Relaxed structures: TiSnS4

Sheets with different numbers of (100) layers were taken from layered TiSnS4, stacked as in the bulk. Indices refer to the conventional cell of the ordered crystal (C2/m). On the hexagonal axes of the simpler crystal in which Ti and Sn aren't told apart, (100) is of the type {0001}. Each sheet stands free in vacuum, and its atoms and in-plane lattice relaxed.

TiSnS4 (C2/m), relaxed in LDA (SIESTA):
{"group": "C2/m", "cell": {"a": 12.429, "b": 3.504, "c": 6.228, "beta": 119.15}, "sites": [["S", "4i", 0.1295, 0.5, 0.9776], ["S", "4i", 0.1335, 0, 0.4452], ["Sn", "2d", 0, 0.5, 0.5], ["Ti", "2a", 0, 0, 0]]}

A sheet of TiSnS4 (C2/m), 1 layer, relaxed in LDA (SIESTA):
6
Lattice="6.1971 0 0 0 3.453 0 0 0 15.8929" pbc="T T F"
S 1.949 0 6.479
S 5.268 1.726 6.522
Ti 0 0 7.946
Sn 3.099 1.726 7.946
S 4.248 0 9.414
S 0.929 1.726 9.371

A sheet of TiSnS4 (C2/m), 2 layers, relaxed in LDA (SIESTA):
12
Lattice="6.1987 0 0 0 3.4685 0 0 0 21.4801" pbc="T T F"
S 1.907 0 6.502
S 5.301 1.734 6.57
Sn 3.115 1.734 7.89
Ti 6.184 0 8.065
S 4.199 0 9.428
S 0.947 1.734 9.413
S 2.047 0 12.067
S 4.993 1.734 12.052
Ti 3.008 1.734 13.415
Sn 6.077 0 13.591
S 3.891 0 14.911
S 1.086 1.734 14.978
